Crystal record: Rb4SeTe (R-3m)

The starting structure is a calculated one from the Alexandria database (agm005814484).

Method
We optimised the atoms and lattice with plane-wave r2SCAN in our DFT code, keeping the symmetry. We then ran G0W0@r2SCAN (VASP) on the result. For comparison we relaxed it with PBEsol (our DFT code).

Computing times, on virtual CPUs of a shared AMD EPYC server
Method | k-points | One run
r2SCAN (our DFT code) | 5×5×5 | 35 s on 1 CPU
PBEsol (our DFT code) | 5×5×5 | 19 s on 1 CPU
r2SCAN+D4 (our DFT code) | 5×5×5 | 16 s on 1 CPU
DD-RSH-CAM (VASP) | 3×3×3 | not given
HSE06 (our DFT code) | 3×3×3 | 40 s on 1 CPU
G0W0@r2SCAN (VASP) | 4×4×4 | not given
evGW0@r2SCAN (VASP) | 2×2×2 | not given
One run is the wall time to compute the 6-atom cell from scratch, at fixed geometry with those k-points, plus any analysis of its bands, orbitals and charges, which differs between methods. One run of DD-RSH-CAM (VASP) leaves out the run for its permittivity. Semilocal runs correct the energies, forces and stresses of HSE06 (our DFT code) for a coarse k-mesh, and a single run's time leaves them out.

The G0W0@r2SCAN gap is rough, as its basis and k-mesh aren't fully converged. Spin-orbit coupling is left out of the properties listed below, though the crystal holds Te.

Structure
The crystal is trigonal (R-3m). Its primitive cell in JSON:
{"lattice_angstrom": [[-1.6953, 4.7943, -2.9359], [1.6953, -4.7943, -2.9359], [-8.4722, -4.7938, 2.9359]], "species": ["Se", "Rb", "Rb", "Rb", "Rb", "Te"], "fractional": [[0.0, 0.5, 0.5], [0.2582, 0.1291, 0.3874], [0.7418, 0.8709, 0.6126], [0.7587, 0.3793, 0.138], [0.2413, 0.6207, 0.862], [0.0, 0.0, 0.0]]}

Stability
At 0 K, r2SCAN finds no imaginary vibration at the zone centre.

Properties
Property | r2SCAN | G0W0@r2SCAN | PBEsol
Band gap (eV) | 2.16 | 3.36 | 1.78
Formation energy (eV/atom) | −1.232 | n/a | −1.018
Volume per atom (Å³) | 47.70 | n/a | 45.84
Mean static permittivity | 5.7 | n/a | 6.2
Bulk modulus (GPa) | n/a | n/a | 14
Harmonic-mean electron mass (m_e) | 0.325 | n/a | 0.301

In r2SCAN the gap is indirect; the valence edge is mainly Te p; the conduction edge is mainly Rb s. The self-consistent evGW0@r2SCAN in the program VASP gives a band gap of 3.62 eV.